Relaxed structures: TiBr2Cl

Biaxial strain was applied to TiBr2Cl in the (100) plane. Positive strain is tensile. Indices refer to the conventional cell of the ordered crystal (Amm2). On the hexagonal axes of the simpler crystal in which Cl and Br aren't told apart, (100) is of the type {0001}. The atoms and the rest of the lattice relaxed, so that the only stress is the imposed one.

TiBr2Cl (Amm2), -1% biaxial strain in the (100) plane, relaxed in HSE06+D3 (VASP):
{"group": "Amm2", "cell": {"a": 5.884, "b": 11.327, "c": 6.688}, "sites": [["Br", "2a", 0, 0, 0.6956], ["Br", "2b", 0.5, 0, 0.3164], ["Br", "4d", 0, 0.1556, 0.1452], ["Cl", "4e", 0.5, 0.1491, 0.8519], ["Ti", "4c", 0.2749, 0, 0.999]]}

TiBr2Cl (Amm2), -1% biaxial strain in the (100) plane, relaxed in r2SCAN+D3(BJ) (VASP):
{"group": "Amm2", "cell": {"a": 5.878, "b": 11.007, "c": 6.477}, "sites": [["Br", "2a", 0, 0, 0.3164], ["Br", "2b", 0.5, 0, 0.6721], ["Br", "4d", 0, 0.1612, 0.8488], ["Cl", "4e", 0.5, 0.1542, 0.1539], ["Ti", "4c", 0.2718, 0, 0.001]]}

TiBr2Cl (Amm2), -0.5% biaxial strain in the (100) plane, relaxed in HSE06+D3 (VASP):
{"group": "Amm2", "cell": {"a": 5.882, "b": 11.384, "c": 6.722}, "sites": [["Br", "2a", 0, 0, 0.3031], ["Br", "2b", 0.5, 0, 0.685], ["Br", "4d", 0, 0.155, 0.8555], ["Cl", "4e", 0.5, 0.1484, 0.1474], ["Ti", "4c", 0.2749, 0, 0.001]]}

TiBr2Cl (Amm2), -0.5% biaxial strain in the (100) plane, relaxed in r2SCAN+D3(BJ) (VASP):
{"group": "Amm2", "cell": {"a": 5.874, "b": 11.063, "c": 6.51}, "sites": [["Br", "2a", 0, 0, 0.6848], ["Br", "2b", 0.5, 0, 0.3266], ["Br", "4d", 0, 0.1607, 0.1505], ["Cl", "4e", 0.5, 0.1535, 0.8467], ["Ti", "4c", 0.2717, 0, 0.9991]]}

TiBr2Cl (Amm2), +0.5% biaxial strain in the (100) plane, relaxed in HSE06+D3 (VASP):
{"group": "Amm2", "cell": {"a": 5.876, "b": 11.499, "c": 6.789}, "sites": [["Br", "2a", 0, 0, 0.3004], ["Br", "2b", 0.5, 0, 0.6879], ["Br", "4d", 0, 0.1537, 0.8568], ["Cl", "4e", 0.5, 0.1469, 0.1461], ["Ti", "4c", 0.2747, 0, 0.001]]}

TiBr2Cl (Amm2), +0.5% biaxial strain in the (100) plane, relaxed in r2SCAN+D3(BJ) (VASP):
{"group": "Amm2", "cell": {"a": 5.867, "b": 11.174, "c": 6.575}, "sites": [["Br", "2a", 0, 0, 0.6874], ["Br", "2b", 0.5, 0, 0.3238], ["Br", "4d", 0, 0.1595, 0.1492], ["Cl", "4e", 0.5, 0.152, 0.8481], ["Ti", "4c", 0.2715, 0, 0.9992]]}

TiBr2Cl (Amm2), +1% biaxial strain in the (100) plane, relaxed in HSE06+D3 (VASP):
{"group": "Amm2", "cell": {"a": 5.874, "b": 11.556, "c": 6.823}, "sites": [["Br", "2a", 0, 0, 0.2991], ["Br", "2b", 0.5, 0, 0.6893], ["Br", "4d", 0, 0.1531, 0.8574], ["Cl", "4e", 0.5, 0.1462, 0.1454], ["Ti", "4c", 0.2747, 0, 0.0009]]}

TiBr2Cl (Amm2), +1% biaxial strain in the (100) plane, relaxed in r2SCAN+D3(BJ) (VASP):
{"group": "Amm2", "cell": {"a": 5.863, "b": 11.229, "c": 6.608}, "sites": [["Br", "2a", 0, 0, 0.3114], ["Br", "2b", 0.5, 0, 0.6775], ["Br", "4d", 0, 0.1589, 0.8515], ["Cl", "4e", 0.5, 0.1512, 0.1513], ["Ti", "4c", 0.2714, 0, 0.0008]]}

TiBr2Cl (Amm2), +1% biaxial strain in the (100) plane, other dimensions held, relaxed in HSE06+D3 (VASP):
{"group": "Amm2", "cell": {"a": 5.879, "b": 11.556, "c": 6.823}, "sites": [["Br", "2a", 0, 0, 0.2989], ["Br", "2b", 0.5, 0, 0.6893], ["Br", "4d", 0, 0.153, 0.8575], ["Cl", "4e", 0.5, 0.1463, 0.1454], ["Ti", "4c", 0.2749, 0, 0.0009]]}

TiBr2Cl (Amm2), +1% biaxial strain in the (100) plane, other dimensions held, relaxed in r2SCAN+D3(BJ) (VASP):
{"group": "Amm2", "cell": {"a": 5.87, "b": 11.229, "c": 6.608}, "sites": [["Br", "2a", 0, 0, 0.3112], ["Br", "2b", 0.5, 0, 0.6776], ["Br", "4d", 0, 0.1588, 0.8515], ["Cl", "4e", 0.5, 0.1512, 0.1512], ["Ti", "4c", 0.2716, 0, 0.0008]]}
